Computed properties of Zr3Mn3Co3Si2Ge (Imm2)

Zr3Mn3Co3Si2Ge was built from TiMnCoGe (F-43m) by replacing Ti by Zr, then replacing 66.7% of the Ge by Si in an ordered pattern.

The geometry is from r2SCAN (our DFT code, 500 eV cutoff) under symmetry constraints. Single-point runs followed with the hybrid HSE06 (VASP). Values from PBEsol (our DFT code) follow a separate relaxation.

Computing times, on virtual CPUs of a shared Intel Xeon server
Method | k-points | One run
r2SCAN (our DFT code) | 6×6×6 | 4.1 min on 1 CPU
PBEsol (our DFT code) | 6×6×6 | 2.4 min on 1 CPU
r2SCAN-L (VASP) | 6×6×6 | not given
r2SCAN+rVV10 (our DFT code) | 6×6×6 | 12 min on 2 CPUs
HSE06 (VASP) | 3×3×3 | not given
One run is the wall time to compute the 12-atom cell from scratch, at fixed geometry with those k-points, plus any analysis of its bands, orbitals and charges, which differs between methods.

The properties listed below are for a state with no moment on Co or Mn. The formation energy's elemental references include antiferromagnetic fcc Mn.

The crystal is orthorhombic (Imm2). Its primitive cell in fractional coordinates:
a, b, c = 4.206, 5.951, 7.285 Å; α, β, γ = 65.89°, 73.22°, 90°
Zr 0.9994 0.9993 0.0011
Zr 0.3333 0.3337 0.3333
Zr 0.6672 0.6671 0.6656
Mn 0.5021 0.7493 0.9959
Mn 0.8333 0.0892 0.3333
Mn 0.1646 0.4118 0.6708
Co 0.1646 0.9176 0.6708
Co 0.5021 0.2551 0.9958
Co 0.8333 0.5772 0.3333
Ge 0.3333 0.834 0.3333
Si 0.6661 0.1657 0.6678
Si 0.0005 0.5002 0.9989

Band gap (eV): r2SCAN gives 0.47, HSE06 gives 1.39, PBEsol gives 0.15
Formation energy (eV/atom): r2SCAN gives −0.273, PBEsol gives −0.437
Volume per atom (Å³): r2SCAN gives 13.16, PBEsol gives 12.94
Bulk modulus (GPa): PBEsol gives 207

In r2SCAN the gap is nearly direct in this ordered cell; the valence edge is mainly Mn d, Co d and Zr d; the conduction edge is mainly Co d.

At 0 K, r2SCAN finds no imaginary vibration at the zone centre.